Relaxed structures: VMo2NbSe8

In VMo2NbSe8, one Se atom in 24 (site 4 of 4) was replaced by P, Cl or As. All runs used one cell of 36 atoms, in which the atoms and the lattice relaxed.

VMo2NbSe8 (P-6m2), spin-polarized, relaxed in r2SCAN+D3(BJ):
{"group": "P-6m2", "cell": {"a": 3.354, "c": 25.609}, "sites": [["Mo", "2g", 0, 0, 0.2494], ["Nb", "1b", 0, 0, 0.5], ["Se", "2h", "1/3", "2/3", 0.1854], ["Se", "2h", "1/3", "2/3", 0.3132], ["Se", "2i", "2/3", "1/3", 0.0614], ["Se", "2i", "2/3", "1/3", 0.4337], ["V", "1a", 0, 0, 0]]}

VMo2NbSe8 (P-6m2), spin-polarized, relaxed in HSE06+D3(BJ):
{"group": "P-6m2", "cell": {"a": 3.288, "c": 24.484}, "sites": [["Mo", "2g", 0, 0, 0.2502], ["Nb", "1b", 0, 0, 0.5], ["Se", "2h", "1/3", "2/3", 0.1834], ["Se", "2h", "1/3", "2/3", 0.3167], ["Se", "2i", "2/3", "1/3", 0.064], ["Se", "2i", "2/3", "1/3", 0.4308], ["V", "1a", 0, 0, 0]]}

P substituting for Se (site 4 of 4) in VMo2NbSe8 (P-6m2), 1 in 24, spin-polarized, relaxed in r2SCAN+D3(BJ):
{"group": "P31m", "cell": {"a": 5.812, "c": 25.459}, "sites": [["Mo", "3c", 0, 0.6664, 0.2518], ["Mo", "3c", 0, 0.6667, 0.7502], ["Nb", "3c", 0, 0.6692, 0.4958], ["P", "1a", 0, 0, 0.4364], ["Se", "1a", 0, 0, 0.0626], ["Se", "1a", 0, 0, 0.5646], ["Se", "1a", 0, 0, 0.9391], ["Se", "2b", "1/3", "2/3", 0.0626], ["Se", "2b", "1/3", "2/3", 0.4298], ["Se", "2b", "1/3", "2/3", 0.5633], ["Se", "2b", "1/3", "2/3", 0.9391], ["Se", "3c", 0, 0.3317, 0.3159], ["Se", "3c", 0, 0.3331, 0.1874], ["Se", "3c", 0, 0.3334, 0.8145], ["Se", "3c", 0, 0.3335, 0.6861], ["V", "3c", 0, 0.6667, 0.0009]]}

P substituting for Se (site 4 of 4) in VMo2NbSe8 (P-6m2), 1 in 24, spin-polarized, relaxed in rVV10:
{"group": "P31m", "cell": {"a": 5.9, "c": 25.601}, "sites": [["Mo", "3c", 0, 0.6662, 0.2508], ["Mo", "3c", 0, 0.6668, 0.7508], ["Nb", "3c", 0, 0.6681, 0.4963], ["P", "1a", 0, 0, 0.438], ["Se", "1a", 0, 0, 0.0631], ["Se", "1a", 0, 0, 0.566], ["Se", "1a", 0, 0, 0.9383], ["Se", "2b", "1/3", "2/3", 0.0631], ["Se", "2b", "1/3", "2/3", 0.4292], ["Se", "2b", "1/3", "2/3", 0.5648], ["Se", "2b", "1/3", "2/3", 0.9383], ["Se", "3c", 0, 0.3317, 0.3157], ["Se", "3c", 0, 0.3331, 0.1855], ["Se", "3c", 0, 0.3334, 0.8159], ["Se", "3c", 0, 0.3335, 0.6857], ["V", "3c", 0, 0.6666, 0.0007]]}

P substituting for Se (site 4 of 4) in VMo2NbSe8 (P-6m2), 1 in 24, spin-polarized, relaxed in HSE06+D3(BJ):
{"group": "P31m", "cell": {"a": 5.691, "c": 24.342}, "sites": [["Mo", "3c", 0, 0.666, 0.2529], ["Mo", "3c", 0, 0.6668, 0.7493], ["Nb", "3c", 0, 0.6691, 0.4953], ["P", "1a", 0, 0, 0.4334], ["Se", "1a", 0, 0, 0.0654], ["Se", "1a", 0, 0, 0.567], ["Se", "1a", 0, 0, 0.9367], ["Se", "2b", "1/3", "2/3", 0.0654], ["Se", "2b", "1/3", "2/3", 0.4263], ["Se", "2b", "1/3", "2/3", 0.5659], ["Se", "2b", "1/3", "2/3", 0.9367], ["Se", "3c", 0, 0.3306, 0.3198], ["Se", "3c", 0, 0.3329, 0.1856], ["Se", "3c", 0, 0.3334, 0.8165], ["Se", "3c", 0, 0.3335, 0.6823], ["V", "3c", 0, 0.6666, 0.0011]]}

Cl substituting for Se (site 4 of 4) in VMo2NbSe8 (P-6m2), 1 in 24, spin-polarized, relaxed in r2SCAN+D3(BJ):
{"group": "P31m", "cell": {"a": 5.795, "c": 25.665}, "sites": [["Cl", "1a", 0, 0, 0.4378], ["Mo", "3c", 0, 0.6664, 0.249], ["Mo", "3c", 0, 0.6667, 0.7504], ["Nb", "3c", 0, 0.6649, 0.5008], ["Se", "1a", 0, 0, 0.0611], ["Se", "1a", 0, 0, 0.5664], ["Se", "1a", 0, 0, 0.9384], ["Se", "2b", "1/3", "2/3", 0.0611], ["Se", "2b", "1/3", "2/3", 0.4343], ["Se", "2b", "1/3", "2/3", 0.5664], ["Se", "2b", "1/3", "2/3", 0.9384], ["Se", "3c", 0, 0.3328, 0.3128], ["Se", "3c", 0, 0.3332, 0.1851], ["Se", "3c", 0, 0.3333, 0.6866], ["Se", "3c", 0, 0.3333, 0.8143], ["V", "3c", 0, "2/3", 0.9998]]}

Cl substituting for Se (site 4 of 4) in VMo2NbSe8 (P-6m2), 1 in 24, spin-polarized, relaxed in rVV10:
{"group": "P31m", "cell": {"a": 5.888, "c": 25.756}, "sites": [["Cl", "1a", 0, 0, 0.4368], ["Mo", "3c", 0, 0.6663, 0.2482], ["Mo", "3c", 0, 0.6667, 0.7513], ["Nb", "3c", 0, 0.6646, 0.5004], ["Se", "1a", 0, 0, 0.0619], ["Se", "1a", 0, 0, 0.567], ["Se", "1a", 0, 0, 0.9378], ["Se", "2b", "1/3", "2/3", 0.0619], ["Se", "2b", "1/3", "2/3", 0.4329], ["Se", "2b", "1/3", "2/3", 0.567], ["Se", "2b", "1/3", "2/3", 0.9378], ["Se", "3c", 0, 0.3327, 0.3131], ["Se", "3c", 0, 0.3331, 0.1834], ["Se", "3c", 0, 0.3333, 0.6866], ["Se", "3c", 0, 0.3333, 0.8162], ["V", "3c", 0, 0.6667, 0.9999]]}

Cl substituting for Se (site 4 of 4) in VMo2NbSe8 (P-6m2), 1 in 24, spin-polarized, relaxed in HSE06+D3(BJ):
{"group": "P31m", "cell": {"a": 5.68, "c": 24.589}, "sites": [["Cl", "1a", 0, 0, 0.436], ["Mo", "3c", 0, 0.6662, 0.249], ["Mo", "3c", 0, 0.6667, 0.7499], ["Nb", "3c", 0, 0.6658, 0.5013], ["Se", "1a", 0, 0, 0.0634], ["Se", "1a", 0, 0, 0.5701], ["Se", "1a", 0, 0, 0.9357], ["Se", "2b", "1/3", "2/3", 0.0634], ["Se", "2b", "1/3", "2/3", 0.4318], ["Se", "2b", "1/3", "2/3", 0.5696], ["Se", "2b", "1/3", "2/3", 0.9357], ["Se", "3c", 0, 0.3326, 0.3156], ["Se", "3c", 0, 0.3331, 0.1825], ["Se", "3c", 0, 0.3334, 0.6835], ["Se", "3c", 0, 0.3334, 0.8165], ["V", "3c", 0, 0.6667, 0.9996]]}

As substituting for Se (site 4 of 4) in VMo2NbSe8 (P-6m2), 1 in 24, spin-polarized, relaxed in r2SCAN+D3(BJ):
{"group": "P31m", "cell": {"a": 5.817, "c": 25.463}, "sites": [["As", "1a", 0, 0, 0.4311], ["Mo", "3c", 0, 0.6667, 0.2515], ["Mo", "3c", 0, 0.6667, 0.7503], ["Nb", "3c", 0, 0.6669, 0.4971], ["Se", "1a", 0, 0, 0.0625], ["Se", "1a", 0, 0, 0.5643], ["Se", "1a", 0, 0, 0.9391], ["Se", "2b", "1/3", "2/3", 0.0625], ["Se", "2b", "1/3", "2/3", 0.4308], ["Se", "2b", "1/3", "2/3", 0.5646], ["Se", "2b", "1/3", "2/3", 0.9391], ["Se", "3c", 0, 0.3323, 0.3154], ["Se", "3c", 0, 0.3332, 0.1871], ["Se", "3c", 0, 0.3333, 0.6862], ["Se", "3c", 0, 0.3333, 0.8146], ["V", "3c", 0, 0.6667, 0.0008]]}

As substituting for Se (site 4 of 4) in VMo2NbSe8 (P-6m2), 1 in 24, spin-polarized, relaxed in rVV10:
{"group": "P31m", "cell": {"a": 5.902, "c": 25.621}, "sites": [["As", "1a", 0, 0, 0.4311], ["Mo", "3c", 0, 0.6666, 0.2506], ["Mo", "3c", 0, 0.6667, 0.7506], ["Nb", "3c", 0, 0.6656, 0.4978], ["Se", "1a", 0, 0, 0.063], ["Se", "1a", 0, 0, 0.5655], ["Se", "1a", 0, 0, 0.9383], ["Se", "2b", "1/3", "2/3", 0.063], ["Se", "2b", "1/3", "2/3", 0.4305], ["Se", "2b", "1/3", "2/3", 0.5663], ["Se", "2b", "1/3", "2/3", 0.9383], ["Se", "3c", 0, 0.3323, 0.3155], ["Se", "3c", 0, 0.3333, 0.1854], ["Se", "3c", 0, 0.3333, 0.6857], ["Se", "3c", 0, 0.3333, 0.8158], ["V", "3c", 0, 0.6667, 0.0006]]}

As substituting for Se (site 4 of 4) in VMo2NbSe8 (P-6m2), 1 in 24, spin-polarized, relaxed in HSE06+D3(BJ):
{"group": "P31m", "cell": {"a": 5.704, "c": 24.313}, "sites": [["As", "1a", 0, 0, 0.4276], ["Mo", "3c", 0, 0.6666, 0.2526], ["Mo", "3c", 0, 0.6667, 0.749], ["Nb", "3c", 0, 0.6664, 0.4973], ["Se", "1a", 0, 0, 0.0652], ["Se", "1a", 0, 0, 0.5672], ["Se", "1a", 0, 0, 0.9365], ["Se", "2b", "1/3", "2/3", 0.0652], ["Se", "2b", "1/3", "2/3", 0.428], ["Se", "2b", "1/3", "2/3", 0.5678], ["Se", "2b", "1/3", "2/3", 0.9365], ["Se", "3c", 0, 0.3314, 0.3194], ["Se", "3c", 0, 0.3331, 0.1853], ["Se", "3c", 0, 0.3332, 0.6822], ["Se", "3c", 0, 0.3333, 0.8162], ["V", "3c", 0, 0.6666, 0.0008]]}
